Na2Li2Ta3NbO12 (R3)

Na2Li2Ta3NbO12 was modelled from NaLiNb2O6 (R3; itself made from LiNbO3 by substitution) by replacing 75% of the Nb by Ta in an ordered pattern. Its cell repeats the parent's along one axis only, so it is a superlattice, whose gap and energy can be far from those of a well-mixed alloy.

We optimised the atoms and lattice with plane-wave LDA, keeping the symmetry. We then ran the hybrid PBE0 on the result. For comparison we relaxed it with the machine-learned potential MACE-MPA-0.

Computing times, on virtual CPUs of a shared Intel Xeon (Granite Rapids) server
Method | k-points | One run
LDA | 4×4×4 | 72 s on 1 CPU
r2SCAN+D3(BJ) | 4×4×4 | 53 s on 1 CPU
PBE0 | 2×2×2 | 59 s on 1 CPU
MACE-MPA-0 | n/a | under 1 s on 1 CPU
One run is the wall time to compute the 20-atom cell from scratch, at fixed geometry with those k-points, plus any analysis of its bands, orbitals and charges, which differs between methods.

In LDA, the valence edge lies off the points of symmetry and was only roughly located, which at times puts the hole mass 10% or more off.

The crystal is trigonal, R3 (No. 146, hexagonal axes), with a = 5.269 Å, c = 27.269 Å. Its sites are Li 3a (0, 0, 0.3572), 3a (0, 0, 0.8580); O 9b (0.3222, 0.2438, 0.3002), 9b (0.5886, 0.0115, 0.1336), 9b (0.0581, 0.3387, 0.2158), 9b (0.3280, 0.0527, 0.0492); Na 3a (0, 0, 0.1187), 3a (0, 0, 0.6191); Ta 3a (0, 0, 0.5026), 3a (0, 0, 0.0027), 3a (0, 0, 0.7509); Nb 3a (0, 0, 0.2507).

At 0 K, LDA finds no imaginary vibration at the zone centre.

Band gap (eV): LDA gives 3.30, PBE0 gives 5.62
Formation energy (eV/atom): LDA gives −2.933, MACE-MPA-0 gives −2.771
Volume per atom (Å³): LDA gives 10.93, MACE-MPA-0 gives 11.77
Bulk modulus (GPa): LDA gives 128, MACE-MPA-0 gives 97
Harmonic-mean hole mass (m_e): LDA gives 2.36

In LDA the gap is indirect; the valence edge is mainly O p; the conduction edge is mainly Ta d and Nb d.